Computed properties of Li2Fe3NbO8 (R-3m)

Li2Fe3NbO8 was built from Li2Ti3NbO8 (R-3m) by replacing Ti by Fe.

How was it computed?
Structure relaxed by PBE in the program VASP. Also run on that structure: revTPSS (VASP). Relaxed separately: the machine-learned potential MACE-MPA-0.

Computing times, on virtual CPUs of a shared server
Method | k-points | One run
PBE (VASP) | 7×7×7 | 3.1 min on 8 CPUs
revTPSS (VASP) | 7×7×7 | 4.4 min on 16 CPUs
MACE-MPA-0 | n/a | under 1 s on 1 CPU
One run is the wall time to compute the 14-atom cell from scratch, at fixed geometry with those k-points, plus any analysis of its bands, orbitals and charges, which differs between methods.

PBE often misses the gap of magnetic compounds like this one. Bulk Li2Fe3NbO8 was computed with parallel spins. At its relaxed geometry under PBE, one antiparallel start ends about 100 meV per magnetic atom lower, so the moment, gap and stability given are not the ground state's.

What does the calculation predict?
Property | Method and value
Formation energy (eV/atom) | PBE gives −1.739
Spin moment per atom (μB) | PBE gives 1.00, revTPSS gives 1.05
Volume per atom (Å³) | PBE gives 11.11, MACE-MPA-0 gives 11.58
Bulk modulus (GPa) | MACE-MPA-0 gives 110

It has no band gap in PBE, and the states at the Fermi level are mainly Fe d and O p.

What is known of its stability?
At 0 K, MACE-MPA-0 finds no imaginary vibration at the zone centre.

Where are the atoms?
data_Li2Fe3NbO8
_symmetry_space_group_name_H-M 'R-3m'
_symmetry_Int_Tables_number 166
_cell_length_a 5.988
_cell_length_b 5.988
_cell_length_c 15.021
_cell_angle_alpha 90
_cell_angle_beta 90
_cell_angle_gamma 120
loop_
_atom_site_label
_atom_site_fract_x
_atom_site_fract_y
_atom_site_fract_z
Li1 0 0 0.1289
O1 0 0 0.267
O2 0.1815 0.3631 0.0838
Fe1 0 0.5 0
Nb1 0 0 0.5